Relaxed structures: WO3

In WO3, a fraction x of the W atoms was replaced by Mo. Every composition used one cell of 16 atoms with 4 of these sites, and the atoms and the lattice relaxed.

WO3 (Pbcm), relaxed in HISS:
{"group": "Pbcm", "cell": {"a": 3.879, "b": 7.611, "c": 7.397}, "sites": [["O", "4a", 0, 0, 0], ["O", "4d", 0.0076, 0.2405, 0.75], ["O", "4d", 0.4921, 0.5138, 0.25], ["W", "4d", 0.0611, 0.0299, 0.25]]}

MoW3O12 (Pm), relaxed in PBEsol:
{"group": "Pm", "cell": {"a": 3.898, "b": 7.447, "c": 7.674, "beta": 90.01}, "sites": [["Mo", "1b", 0.0664, 0.5, 0.5316], ["O", "1a", 0.0064, 0, 0.7392], ["O", "1a", 0.4897, 0, 0.4864], ["O", "1a", 0.5102, 0, 0.9865], ["O", "1a", 0.9939, 0, 0.2394], ["O", "1b", 0.0073, 0.5, 0.7592], ["O", "1b", 0.4874, 0.5, 0.0128], ["O", "1b", 0.5085, 0.5, 0.5138], ["O", "1b", 0.9909, 0.5, 0.2604], ["O", "2c", 0, 0.2508, 0.5], ["O", "2c", 0.9992, 0.2502, 0.9989], ["W", "1a", 0.0574, 0, 0.9708], ["W", "1a", 0.9429, 0, 0.471], ["W", "1b", 0.9407, 0.5, 0.0312]]}

MoW3O12 (Pm), relaxed in r2SCAN:
{"group": "Pm", "cell": {"a": 3.923, "b": 7.423, "c": 7.694, "beta": 90.02}, "sites": [["Mo", "1b", 0.0706, 0.5, 0.5339], ["O", "1a", 0.0079, 0, 0.7392], ["O", "1a", 0.4916, 0, 0.485], ["O", "1a", 0.5082, 0, 0.9851], ["O", "1a", 0.9923, 0, 0.2393], ["O", "1b", 0.0092, 0.5, 0.7594], ["O", "1b", 0.4891, 0.5, 0.0142], ["O", "1b", 0.5071, 0.5, 0.5152], ["O", "1b", 0.9893, 0.5, 0.2603], ["O", "2c", 0.0004, 0.2506, 0.5001], ["O", "2c", 0.999, 0.2502, 0.9989], ["W", "1a", 0.0616, 0, 0.9684], ["W", "1a", 0.9385, 0, 0.4686], ["W", "1b", 0.936, 0.5, 0.0333]]}

MoW3O12 (Pm), relaxed in HISS:
{"group": "Pm", "cell": {"a": 3.893, "b": 7.365, "c": 7.633, "beta": 90.0}, "sites": [["Mo", "1a", 0.9293, 0, 0.5343], ["O", "1a", 0.0117, 0, 0.2604], ["O", "1a", 0.497, 0, 0.5163], ["O", "1a", 0.5094, 0, 0.0148], ["O", "1a", 0.9913, 0, 0.758], ["O", "1b", 0.0071, 0.5, 0.2394], ["O", "1b", 0.4927, 0.5, 0.9844], ["O", "1b", 0.5065, 0.5, 0.4844], ["O", "1b", 0.9912, 0.5, 0.7395], ["O", "2c", 0.0001, 0.249, 0.5], ["O", "2c", 0.0006, 0.2496, 0.9988], ["W", "1a", 0.0635, 0, 0.0339], ["W", "1b", 0.0611, 0.5, 0.4685], ["W", "1b", 0.9377, 0.5, 0.9682]]}

MoWO6 (Pma2), relaxed in PBEsol:
{"group": "Pma2", "cell": {"a": 7.417, "b": 7.693, "c": 3.913}, "sites": [["Mo", "2c", 0.25, 0.2836, 0.9327], ["O", "2c", 0.25, 0.0114, 0.009], ["O", "2c", 0.25, 0.2657, 0.4924], ["O", "2c", 0.25, 0.5104, 0.9923], ["O", "2c", 0.25, 0.7647, 0.5119], ["O", "4d", 0.0007, 0.2511, 0.0007], ["W", "2c", 0.25, 0.7827, 0.0602]]}

MoWO6 (Pma2), relaxed in r2SCAN:
{"group": "Pma2", "cell": {"a": 7.394, "b": 7.724, "c": 3.94}, "sites": [["Mo", "2c", 0.25, 0.2859, 0.9289], ["O", "2c", 0.25, 0.0111, 0.0108], ["O", "2c", 0.25, 0.2671, 0.4944], ["O", "2c", 0.25, 0.5104, 0.9903], ["O", "2c", 0.25, 0.7662, 0.5097], ["O", "4d", 0.0004, 0.2513, 0.0006], ["W", "2c", 0.25, 0.785, 0.0647]]}

MoWO6 (Pma2), relaxed in HISS:
{"group": "Pma2", "cell": {"a": 7.33, "b": 7.659, "c": 3.909}, "sites": [["Mo", "2c", 0.25, 0.2863, 0.928], ["O", "2c", 0.25, 0.0112, 0.011], ["O", "2c", 0.25, 0.2682, 0.4977], ["O", "2c", 0.25, 0.509, 0.9901], ["O", "2c", 0.25, 0.7667, 0.5079], ["O", "4d", 0.0007, 0.2512, 0.0007], ["W", "2c", 0.25, 0.7856, 0.0638]]}

Mo3WO12 (Pm), unstable to distortion according to a learned potential, relaxed in HSE06:
{"group": "Pm", "cell": {"a": 3.97, "b": 7.32, "c": 7.732, "beta": 90.01}, "sites": [["Mo", "1a", 0.0766, 0, 0.9601], ["Mo", "1a", 0.9247, 0, 0.4605], ["Mo", "1b", 0.0732, 0.5, 0.538], ["O", "1a", 0.0147, 0, 0.7402], ["O", "1a", 0.4977, 0, 0.4801], ["O", "1a", 0.5033, 0, 0.9801], ["O", "1a", 0.9873, 0, 0.2405], ["O", "1b", 0.0099, 0.5, 0.76], ["O", "1b", 0.4942, 0.5, 0.019], ["O", "1b", 0.4997, 0.5, 0.5204], ["O", "1b", 0.9878, 0.5, 0.2617], ["O", "2c", 0.0002, 0.249, 0.9999], ["O", "2c", 0.9992, 0.2497, 0.5011], ["W", "1b", 0.9323, 0.5, 0.0375]]}

Mo3WO12 (Pm), unstable to distortion according to a learned potential, relaxed in PBEsol:
{"group": "Pm", "cell": {"a": 3.932, "b": 7.386, "c": 7.709, "beta": 90.02}, "sites": [["Mo", "1a", 0.071, 0, 0.9632], ["Mo", "1a", 0.9295, 0, 0.4636], ["Mo", "1b", 0.0683, 0.5, 0.5349], ["O", "1a", 0.0111, 0, 0.739], ["O", "1a", 0.4909, 0, 0.4831], ["O", "1a", 0.5092, 0, 0.9831], ["O", "1a", 0.9897, 0, 0.2393], ["O", "1b", 0.0077, 0.5, 0.7613], ["O", "1b", 0.4891, 0.5, 0.0165], ["O", "1b", 0.5065, 0.5, 0.5176], ["O", "1b", 0.9906, 0.5, 0.2624], ["O", "2c", 0.0001, 0.2491, 0.9999], ["O", "2c", 0.9992, 0.2498, 0.501], ["W", "1b", 0.9379, 0.5, 0.0343]]}

Mo3WO12 (Pm), unstable to distortion according to a learned potential, relaxed in r2SCAN:
{"group": "Pm", "cell": {"a": 3.963, "b": 7.364, "c": 7.746, "beta": 90.02}, "sites": [["Mo", "1a", 0.0748, 0, 0.9611], ["Mo", "1a", 0.9254, 0, 0.4614], ["Mo", "1b", 0.0719, 0.5, 0.5373], ["O", "1a", 0.0131, 0, 0.7393], ["O", "1a", 0.4929, 0, 0.4816], ["O", "1a", 0.5071, 0, 0.9816], ["O", "1a", 0.9874, 0, 0.2395], ["O", "1b", 0.0097, 0.5, 0.7611], ["O", "1b", 0.4919, 0.5, 0.0179], ["O", "1b", 0.504, 0.5, 0.519], ["O", "1b", 0.989, 0.5, 0.2619], ["O", "2c", 0.0006, 0.2493, 0.9997], ["O", "2c", 0.9988, 0.2498, 0.501], ["W", "1b", 0.9339, 0.5, 0.0366]]}

Mo3WO12 (Pm), unstable to distortion according to a learned potential, relaxed in HISS:
{"group": "Pm", "cell": {"a": 3.933, "b": 7.295, "c": 7.679, "beta": 90.0}, "sites": [["Mo", "1a", 0.9275, 0, 0.5375], ["Mo", "1b", 0.074, 0.5, 0.4608], ["Mo", "1b", 0.9245, 0.5, 0.9605], ["O", "1a", 0.012, 0, 0.2619], ["O", "1a", 0.4998, 0, 0.52], ["O", "1a", 0.5069, 0, 0.0185], ["O", "1a", 0.9907, 0, 0.7598], ["O", "1b", 0.0122, 0.5, 0.2406], ["O", "1b", 0.4963, 0.5, 0.9806], ["O", "1b", 0.5026, 0.5, 0.4806], ["O", "1b", 0.9858, 0.5, 0.7404], ["O", "2c", 0.0001, 0.2511, 0.9998], ["O", "2c", 0.0006, 0.2503, 0.5011], ["W", "1a", 0.0662, 0, 0.037]]}

MoO3 (Pbcm), relaxed in HSE06:
{"group": "Pbcm", "cell": {"a": 4.005, "b": 7.761, "c": 7.281}, "sites": [["Mo", "4d", 0.0773, 0.0412, 0.25], ["O", "4a", 0, 0, 0], ["O", "4d", 0.0139, 0.2398, 0.75], ["O", "4d", 0.4999, 0.522, 0.25]]}

MoO3 (Pbcm), relaxed in PBEsol:
{"group": "Pbcm", "cell": {"a": 3.953, "b": 7.729, "c": 7.352}, "sites": [["Mo", "4d", 0.0718, 0.0381, 0.25], ["O", "4a", 0, 0, 0], ["O", "4d", 0.0108, 0.2383, 0.75], ["O", "4d", 0.4921, 0.5188, 0.25]]}

MoO3 (Pbcm), relaxed in r2SCAN:
{"group": "Pbcm", "cell": {"a": 3.989, "b": 7.776, "c": 7.331}, "sites": [["Mo", "4d", 0.0756, 0.0403, 0.25], ["O", "4a", 0, 0, 0], ["O", "4d", 0.013, 0.2388, 0.75], ["O", "4d", 0.4949, 0.5203, 0.25]]}

MoO3 (Pbcm), relaxed in HISS:
{"group": "Pbcm", "cell": {"a": 3.961, "b": 7.705, "c": 7.257}, "sites": [["Mo", "4d", 0.076, 0.0408, 0.25], ["O", "4a", 0, 0, 0], ["O", "4d", 0.0134, 0.2399, 0.75], ["O", "4d", 0.4988, 0.5214, 0.25]]}
